MnReS4 (P2/m)

The starting structure is that of MnS2 (Pnnm), with 1/2 of the Mn replaced by Re in one ordered arrangement.

How was it computed?
The geometry is from PBEsol (VASP, 500 eV cutoff) under symmetry constraints. Single-point runs followed with LAK (VASP). Values from the machine-learned potential PET-OMat-S follow a separate relaxation.

Computing times, on virtual CPUs of a shared server
Method | k-points | One run
PBEsol (VASP) | 7×11×6 | 2.5 min on 4 CPUs
LAK (VASP) | 7×11×6 | 7.6 min on 4 CPUs
PET-OMat-S | n/a | under 1 s on 1 CPU
One run is the wall time to compute the 6-atom cell from scratch, at fixed geometry with those k-points, plus any analysis of its bands, orbitals and charges, which differs between methods.

A machine-learned potential finds that this structure, once disturbed, distorts and gains at least 40 meV per atom. The density of states is a broadened average over interpolated bands, and can be 20% or more from the value at the Fermi level itself. The formation energy's elemental references include antiferromagnetic fcc Mn and the S8 molecule. Bulk MnReS4 was computed with parallel spins. At its relaxed geometry under PBEsol, the lower of two antiparallel starts ends within 15 meV per magnetic atom, so the true order is left open.

Where are the atoms?
The crystal is monoclinic (P2/m). Its primitive cell in POSCAR format:
MnReS4
1.0
4.8353 0 0.0188
0 3.1777 0
0.0225 0 5.6511
S Mn Re
4 1 1
Direct
0.7014 0.5 0.1248
0.2986 0.5 0.8752
0.1812 0 0.3589
0.8188 0 0.6411
0 0 0
0.5 0.5 0.5

What is known of its stability?
At 0 K, PET-OMat-S finds it unstable, with imaginary vibration in a supercell of 24 atoms (down to 218i cm⁻¹).

What does the calculation predict?
Property | PBEsol | PET-OMat-S | LAK
Formation energy (eV/atom) | −0.559 | −0.388 | n/a
Spin moment per atom (μB) | 0.14 | n/a | 0.16
Volume per atom (Å³) | 14.47 | 15.19 | n/a
Bulk modulus (GPa) | n/a | 96 | n/a
Density of states at E_F (states/eV per atom) | 0.36 | n/a | 0.27

It has no band gap in PBEsol, and the states at the Fermi level are mainly Mn d, Re d and S p.